HfPtPd2 (I4/mmm)

The starting structure is a calculated one from the Alexandria database (agm005628020).

Method
r2SCAN: meta-GGA DFT (our DFT code), gave the structure
HSE06: hybrid DFT (our DFT code), relaxed for itself

Computing times, on virtual CPUs of a shared AMD EPYC server
Method | k-points | One run
r2SCAN (our DFT code) | 13×13×13 | 62 s on 1 CPU
LAK (VASP) | 13×13×13 | not given
HISS (our DFT code) | 11×11×11 | 33 s on 12 CPUs
HSE06 (our DFT code) | 11×11×11 | 32 s on 12 CPUs
One run is the wall time to compute the 4-atom cell from scratch, at fixed geometry with those k-points, plus any analysis of its bands, orbitals and charges, which differs between methods.

The plasma energy is the unscreened one, from the bands' slopes on the Fermi surface, which was sampled on a fine grid of its own, and not on the k-mesh. It is not the plasmon's energy, which is shifted by transitions between bands. Among metals that have been measured, Drude fits to optical data mostly come within 10% of such values for simple and noble metals. They are up to about 40% lower for transition metals and their compounds, and lower still for strongly correlated ones. The mean over directions is a root mean square. Spin-orbit coupling can matter with Hf and Pt: in tests on metals with 5d elements, it lowered the plasma energy by 5% typically and 17% at most. The resistivity is only the part that phonons cause in a perfect, ordered crystal, by the Boltzmann equation with harmonic phonons and no thermal expansion. In tests, half of 74 compounds measured 1.1 to 2 times r2SCAN's value, or 1.2 to 2.1 times PBEsol's, in part from their defects. A quarter measured more, carbides often several times as much, and a few about a third less than was computed. Spin-orbit coupling is left out, and can matter with Hf or Pt: in tests with Ta, W, Re, Ir and Pt, leaving it out put the resistivity 4 to 36% low. The mean over directions is the inverse of the mean conductivity, and is near a polycrystal's value. HSE06 tends to make a metal's bands too wide and its moments too large, so a GGA is often nearer to measurement.

Structure
{"space_group": "I4/mmm (No. 139)", "abc_angstrom": [3.974, 3.974, 8.108], "angles": [90, 90, 90], "sites": [["Pd", "4d", 0, 0.5, 0.25], ["Hf", "2a", 0, 0, 0], ["Pt", "2b", 0, 0, 0.5]]}

Properties
Property | Method and value
Formation energy (eV/atom) | r2SCAN gives −0.912, HSE06 gives −1.039
Volume per atom (Å³) | r2SCAN gives 16.00, HSE06 gives 16.00
Resistivity from phonons at 300 K (mean over directions), in μΩ cm | r2SCAN gives 11.0
Drude plasma energy (mean over directions), in eV | r2SCAN gives 4.41

It has no band gap in r2SCAN. It has none in HISS or HSE06 either.

Stability
At 0 K, r2SCAN finds no imaginary vibration in a supercell of 500 atoms.